Relaxed structures: Th

In pure Th, a fraction x of the Th atoms was replaced by Sc. Every composition used one cell of 4 atoms, and the atoms and the lattice relaxed.

Th3Sc (Pm-3m), relaxed in PBEsol (our DFT code):
{"group": "Pm-3m", "cell": {"a": 4.879}, "sites": [["Sc", "1a", 0, 0, 0], ["Th", "3c", 0, 0.5, 0.5]]}

Th3Sc (Pm-3m), relaxed in LDA (VASP):
{"group": "Pm-3m", "cell": {"a": 4.84}, "sites": [["Sc", "1a", 0, 0, 0], ["Th", "3c", 0, 0.5, 0.5]]}

Th3Sc (Pm-3m), relaxed in r2SCAN+rVV10 (VASP):
{"group": "Pm-3m", "cell": {"a": 4.954}, "sites": [["Sc", "1a", 0, 0, 0], ["Th", "3c", 0, 0.5, 0.5]]}

ThSc (P4/mmm), relaxed in r2SCAN (our DFT code):
{"group": "P4/mmm", "cell": {"a": 3.5, "c": 4.658}, "sites": [["Sc", "1a", 0, 0, 0], ["Th", "1d", 0.5, 0.5, 0.5]]}

ThSc (P4/mmm), relaxed in PBEsol (our DFT code):
{"group": "P4/mmm", "cell": {"a": 3.423, "c": 4.634}, "sites": [["Sc", "1a", 0, 0, 0], ["Th", "1d", 0.5, 0.5, 0.5]]}

ThSc (P4/mmm), relaxed in LDA (VASP):
{"group": "P4/mmm", "cell": {"a": 3.414, "c": 4.506}, "sites": [["Sc", "1a", 0, 0, 0], ["Th", "1d", 0.5, 0.5, 0.5]]}

ThSc (P4/mmm), relaxed in r2SCAN+rVV10 (VASP):
{"group": "P4/mmm", "cell": {"a": 3.493, "c": 4.635}, "sites": [["Sc", "1a", 0, 0, 0], ["Th", "1d", 0.5, 0.5, 0.5]]}

ThSc3 (Pm-3m), relaxed in PBEsol (our DFT code):
{"group": "Pm-3m", "cell": {"a": 4.657}, "sites": [["Sc", "3d", 0, 0, 0.5], ["Th", "1b", 0.5, 0.5, 0.5]]}

ThSc3 (Pm-3m), relaxed in LDA (VASP):
{"group": "Pm-3m", "cell": {"a": 4.593}, "sites": [["Sc", "3d", 0, 0, 0.5], ["Th", "1b", 0.5, 0.5, 0.5]]}

ThSc3 (Pm-3m), relaxed in r2SCAN+rVV10 (VASP):
{"group": "Pm-3m", "cell": {"a": 4.723}, "sites": [["Sc", "3d", 0, 0, 0.5], ["Th", "1b", 0.5, 0.5, 0.5]]}

Sc (Fm-3m), relaxed in r2SCAN+rVV10 (VASP):
{"group": "Fm-3m", "cell": {"a": 4.635}, "sites": [["Sc", "4a", 0, 0, 0]]}
